Crystal record: Mn14RuCo (P4/mmm)

This crystal was built from Mn14FeCo (Cmmm) by replacing Fe by Ru.

We optimised the atoms and lattice with plane-wave PBEsol in VASP, keeping the symmetry. For comparison we relaxed it with the machine-learned potential MACE-MPA-0.

Computing times, on virtual CPUs of a shared Intel Xeon server
Method | k-points | One run
PBEsol (VASP) | 7×7×5 | not given
r2SCAN (VASP) | 7×7×5 | not given
MACE-MPA-0 | n/a | under 1 s on 1 CPU
PBEsol+DMFT (w2dynamics) | 8×8×6 | 24 min on 16 CPUs
One run is the wall time to compute the 16-atom cell from scratch, at fixed geometry with those k-points, plus any analysis of its bands, orbitals and charges, which differs between methods. DMFT's k-points and times are for primitive cells, which can have fewer atoms, and one run covers its bands and all the iterations of its loop.

The properties listed below are for a state with no moment on Co or Mn. The formation energy's elemental references include antiferromagnetic fcc Mn. The density of states is a broadened average over interpolated bands, and can be 20% or more from the value at the Fermi level itself.

The crystal is tetragonal (P4/mmm). Its primitive cell in extended XYZ format, in Å:
16
Lattice="3.4782 -3.4782 0 3.4782 3.4782 0 0 0 6.965" pbc="T T T"
Mn 0 0 0
Mn 3.478 0 0
Mn 1.739 1.739 0
Mn 1.739 -1.739 0
Mn 1.739 1.739 3.482
Mn 1.739 -1.739 3.482
Mn 3.478 -1.777 1.709
Mn 3.478 1.777 5.256
Mn 3.478 1.777 1.709
Mn 3.478 -1.777 5.256
Mn 1.701 0 1.709
Mn 5.255 0 5.256
Mn 5.255 0 1.709
Mn 1.701 0 5.256
Ru 3.478 0 3.482
Co 0 0 3.482

At 0 K, MACE-MPA-0 finds it unstable, with imaginary vibration at the zone centre (down to 31i cm⁻¹).

Property | Method and value
Formation energy (eV/atom) | PBEsol gives 0.020, MACE-MPA-0 gives −0.016
Volume per atom (Å³) | PBEsol gives 10.53, MACE-MPA-0 gives 11.42
Bulk modulus (GPa) | MACE-MPA-0 gives 131
Density of states within 0.4 eV of E_F (states/eV per atom) | PBEsol gives 1.45

It has no band gap in PBEsol, and the states at the Fermi level are mainly Mn d. Dynamical mean-field theory (PBEsol+DMFT in w2dynamics; U = 7.3 eV and J = 0.88 eV on Co d; U = 6 eV and J = 0.76 eV on Mn d; U = 4.7 eV and J = 0.62 eV on Ru d) describes the paramagnet at 600 K. Such results depend on U and J. The paramagnet is a Fermi liquid. It has a mass enhancement of 1.8 and unscreened d moments of up to 0.8 μB.